Monoclinic Sr3LaAg2Zn2 from first principles

Sr3LaAg2Zn2 was derived from Sr2AgZn (Amm2) by replacing 25% of the Sr by La in an ordered pattern.

How was it computed?
Structure relaxed by PBEsol in a DFT program. Relaxed separately: the hybrid HSE06 and the machine-learned potential PET-MAD-S 1.6.

Computing times, on virtual CPUs of a shared AMD EPYC server
Method | k-points | One run
PBEsol | 7×6×6 | 1.7 min on 1 CPU
r2SCAN | 7×6×6 | 2 min on 1 CPU
HSE06 | 6×5×5 | 1.9 min on 6 CPUs
PET-MAD-S 1.6 | n/a | under 1 s on 1 CPU
One run is the wall time to compute the 8-atom cell from scratch, at fixed geometry with those k-points, plus any analysis of its bands, orbitals and charges, which differs between methods.

HSE06 tends to make a metal's bands too wide and its moments too large, so a GGA is often nearer to measurement. The density of states is a broadened average over interpolated bands, and can be 20% or more from the value at the Fermi level itself.

Where are the atoms?
data_Sr3LaAg2Zn2
_symmetry_space_group_name_H-M 'Cm'
_symmetry_Int_Tables_number 8
_cell_length_a 8.565
_cell_length_b 9.35
_cell_length_c 6.182
_cell_angle_alpha 90
_cell_angle_beta 110.27
_cell_angle_gamma 90
loop_
_atom_site_label
_atom_site_fract_x
_atom_site_fract_y
_atom_site_fract_z
Zn1 0.2882 0.2518 0.1516
La1 0.0017 0 0.0139
Sr1 0.5009 0 0.9989
Sr2 0.1432 0.252 0.5726
Ag1 0.8587 0 0.4184
Ag2 0.3461 0 0.4016

What does the calculation predict?
Property | Method and value
Formation energy (eV/atom) | PBEsol gives −0.204, HSE06 gives −0.210, PET-MAD-S 1.6 gives −0.255
Volume per atom (Å³) | PBEsol gives 29.03, HSE06 gives 31.49, PET-MAD-S 1.6 gives 30.01
Bulk modulus (GPa) | PET-MAD-S 1.6 gives 33
Density of states within 0.4 eV of E_F (states/eV per atom) | PBEsol gives 0.86, HSE06 gives 0.72
Shear modulus (GPa) | PET-MAD-S 1.6 gives 15

It has no band gap in PBEsol. It has none in HSE06 either.

What is known of its stability?
At 0 K, r2SCAN in a DFT program finds no imaginary vibration at the zone centre. Its PBEsol energy of mixing from Sr2AgZn and La2AgZn in the Amm2 structure is +23 meV/atom.